Relaxed structures: Ca2Au2Zn

Films of Ca2Au2Zn with (100) faces were cut to different thicknesses. Each has the bulk's composition, and bare surfaces. Indices refer to the conventional cell of the ordered crystal (P4/mbm). The in-plane lattice was held at the bulk's, and all atoms relaxed.

Ca2Au2Zn (P4/mbm), relaxed in PBEsol (VASP):
{"group": "P4/mbm", "cell": {"a": 7.315, "c": 4.222}, "sites": [["Au", "4h", 0.1368, 0.3632, 0.5], ["Ca", "4g", 0.1698, 0.6698, 0], ["Zn", "2b", 0, 0, 0.5]]}

The (100) surface of Ca2Au2Zn (P4/mbm), 3.7 Å film, relaxed in r2SCAN (VASP):
5
Lattice="7.422 0 0 0 4.2336 0 0 0 15.4838" pbc="T T F"
Ca 6.304 0 6.412
Au 1.255 2.117 7.09
Zn 3.711 2.117 7.742
Au 6.167 2.117 8.394
Ca 1.118 0 9.072

The (100) surface of Ca2Au2Zn (P4/mbm), 3.7 Å film, relaxed in PBEsol (VASP):
5
Lattice="7.3148 0 0 0 4.2222 0 0 0 15.4838" pbc="T T F"
Ca 6.194 0 6.432
Au 1.228 2.111 7.101
Zn 3.657 2.111 7.742
Au 6.087 2.111 8.382
Ca 1.121 0 9.051

The (100) surface of Ca2Au2Zn (P4/mbm), 7.3 Å film, relaxed in r2SCAN (VASP):
10
Lattice="7.422 0 0 0 4.2336 0 0 0 19.1412" pbc="T T F"
Ca 6.103 0 6.465
Au 1.223 2.117 6.832
Zn 3.661 2.117 8.036
Au 6.291 2.117 8.513
Ca 1.278 0 8.927
Ca 4.989 0 10.214
Au 2.58 2.117 10.629
Zn 7.372 2.117 11.105
Au 4.934 2.117 12.309
Ca 2.392 0 12.676

The (100) surface of Ca2Au2Zn (P4/mbm), 7.3 Å film, relaxed in PBEsol (VASP):
10
Lattice="7.3148 0 0 0 4.2222 0 0 0 19.1412" pbc="T T F"
Ca 6.041 0 6.492
Au 1.196 2.111 6.866
Zn 3.59 2.111 8.053
Au 6.205 2.111 8.519
Ca 1.254 0 8.943
Ca 4.911 0 10.198
Au 2.548 2.111 10.623
Zn 7.248 2.111 11.088
Au 4.854 2.111 12.275
Ca 2.384 0 12.649

The (100) surface of Ca2Au2Zn (P4/mbm), 11.0 Å film, relaxed in r2SCAN (VASP):
15
Lattice="7.422 0 0 0 4.2336 0 0 0 22.7986" pbc="T T F"
Ca 6.147 0 6.275
Au 1.157 2.117 6.777
Zn 3.568 2.117 7.92
Au 6.181 2.117 8.314
Ca 1.14 0 8.914
Ca 4.965 0 10.077
Au 2.559 2.117 10.478
Zn 0 2.117 11.399
Au 4.863 2.117 12.32
Ca 2.456 0 12.722
Ca 6.282 0 13.884
Au 1.24 2.117 14.485
Zn 3.854 2.117 14.879
Au 6.265 2.117 16.022
Ca 1.275 0 16.524

The (100) surface of Ca2Au2Zn (P4/mbm), 11.0 Å film, relaxed in PBEsol (VASP):
15
Lattice="7.3148 0 0 0 4.2222 0 0 0 22.7986" pbc="T T F"
Ca 6.075 0 6.365
Au 1.161 2.111 6.832
Zn 3.55 2.111 7.954
Au 6.144 2.111 8.396
Ca 1.159 0 8.938
Ca 4.904 0 10.097
Au 2.541 2.111 10.49
Zn 0 2.111 11.399
Au 4.774 2.111 12.308
Ca 2.41 0 12.701
Ca 6.156 0 13.861
Au 1.171 2.111 14.403
Zn 3.765 2.111 14.845
Au 6.154 2.111 15.966
Ca 1.24 0 16.433
